Relaxed structures: AlPO4

The crystal structure of AlPO4 was changed from Cmcm to I-4 or C2221. The composition was held, and the atoms and the lattice relaxed within each structure's symmetry.

AlPO4 (Cmcm), relaxed in LDA (Quantum ESPRESSO):
{"group": "Cmcm", "cell": {"a": 5.078, "b": 7.519, "c": 5.928}, "sites": [["Al", "4a", 0, 0, 0], ["O", "8f", 0, 0.2381, 0.5383], ["O", "8g", 0.2493, 0.0289, 0.25], ["P", "4c", 0, 0.3485, 0.75]]}

AlPO4 (Cmcm), relaxed in OFR2 (VASP):
{"group": "Cmcm", "cell": {"a": 5.113, "b": 7.57, "c": 5.981}, "sites": [["Al", "4a", 0, 0, 0], ["O", "8f", 0, 0.2379, 0.5382], ["O", "8g", 0.2494, 0.029, 0.25], ["P", "4c", 0, 0.3476, 0.75]]}

AlPO4 (I-4), relaxed in HSE06 (VASP):
{"group": "I-4", "cell": {"a": 5.088, "c": 7.407}, "sites": [["Al", "2a", 0, 0, 0], ["O", "8g", 0.0808, 0.2688, 0.8672], ["P", "2d", 0, 0.5, 0.75]]}

AlPO4 (I-4), relaxed in LDA (Quantum ESPRESSO):
{"group": "I-4", "cell": {"a": 4.961, "c": 7.355}, "sites": [["Al", "2a", 0, 0, 0], ["O", "8g", 0.1053, 0.2696, 0.8679], ["P", "2d", 0, 0.5, 0.75]]}

AlPO4 (I-4), relaxed in OFR2 (VASP):
{"group": "I-4", "cell": {"a": 4.925, "c": 7.395}, "sites": [["Al", "2a", 0, 0, 0], ["O", "8g", 0.1156, 0.27, 0.868], ["P", "2d", 0, 0.5, 0.75]]}

AlPO4 (C2221), relaxed in HSE06 (VASP):
{"group": "C222_1", "cell": {"a": 7.249, "b": 7.263, "c": 7.19}, "sites": [["Al", "4a", 0.2111, 0, 0.5], ["O", "8c", 0.071, 0.1707, 0.5916], ["O", "8c", 0.1549, 0.4108, 0.8219], ["P", "4b", 0, 0.2896, 0.75]]}

AlPO4 (C2221), relaxed in LDA (Quantum ESPRESSO):
{"group": "C222_1", "cell": {"a": 6.998, "b": 7.006, "c": 6.892}, "sites": [["Al", "4a", 0.1916, 0, 0.5], ["O", "8c", 0.047, 0.1878, 0.5731], ["O", "8c", 0.1709, 0.4369, 0.8006], ["P", "4b", 0, 0.3108, 0.75]]}

AlPO4 (C2221), relaxed in OFR2 (VASP):
{"group": "C222_1", "cell": {"a": 6.981, "b": 6.984, "c": 6.851}, "sites": [["Al", "4a", 0.1886, 0, 0.5], ["O", "8c", 0.0418, 0.1909, 0.5688], ["O", "8c", 0.174, 0.442, 0.7955], ["P", "4b", 0, 0.3145, 0.75]]}
